Relaxed structures: Rb2WCl6

In Rb2WCl6, a fraction x of the Rb atoms was replaced by K. Every composition used one cell of 9 atoms with 2 of these sites, and the atoms and the lattice relaxed.

Rb2WCl6 (Fm-3m), relaxed in LDA (Quantum ESPRESSO):
{"group": "Fm-3m", "cell": {"a": 9.533}, "sites": [["Cl", "24e", 0, 0, 0.2459], ["Rb", "8c", 0.25, 0.25, 0.25], ["W", "4a", 0, 0, 0]]}

KRbWCl6 (F-43m), relaxed in LDA (Quantum ESPRESSO):
{"group": "F-43m", "cell": {"a": 9.466}, "sites": [["Cl", "24f", 0, 0, 0.2474], ["K", "4d", 0.25, 0.25, 0.75], ["Rb", "4c", 0.25, 0.25, 0.25], ["W", "4a", 0, 0, 0]]}
